LiLaPd (P-62m)

LiLaPd was modelled from MgLaPd (P-62m) by replacing Mg by Li.

VASP relaxed the cell in r2SCAN, with PBE PAW potentials (Li_sv, Pd, La), a 520 eV cutoff, Gaussian smearing of 0.1 eV. A copy was also relaxed with PBEsol (VASP) and the machine-learned potential PET-OMat-S.

Computing times, on virtual CPUs of a shared Intel Xeon server
Method | k-points | One run
r2SCAN (VASP) | 5×5×8 | 3.3 min on 4 CPUs
PBEsol (VASP) | 5×5×8 | 3.7 min on 1 CPU
LAK (VASP) | 5×5×8 | 5.8 min on 1 CPU
PET-OMat-S | n/a | under 1 s on 1 CPU
One run is the wall time to compute the 9-atom cell from scratch, at fixed geometry with those k-points, plus any analysis of its bands, orbitals and charges, which differs between methods.

The density of states is a broadened average over interpolated bands, and can be 20% or more from the value at the Fermi level itself.

Hexagonal, P-62m (No. 189), with a = 7.462 Å, c = 4.207 Å
Li 3g (0, 0.2278, 1/2)
Pd 1a (0, 0, 0), 2d (1/3, 2/3, 1/2)
La 3f (0, 0.5885, 0)

Method | Formation energy (eV/atom) | Volume per atom (Å³) | Bulk modulus (GPa) | Density of states at E_F (states/eV per atom)
r2SCAN | −0.573 | 22.54 | n/a | 0.54
PBEsol | −0.511 | 21.59 | n/a | 0.57
PET-OMat-S | −0.558 | 22.69 | 48 | n/a

It has no band gap in r2SCAN.

At 0 K, PET-OMat-S finds no imaginary vibration in a supercell of 18 atoms.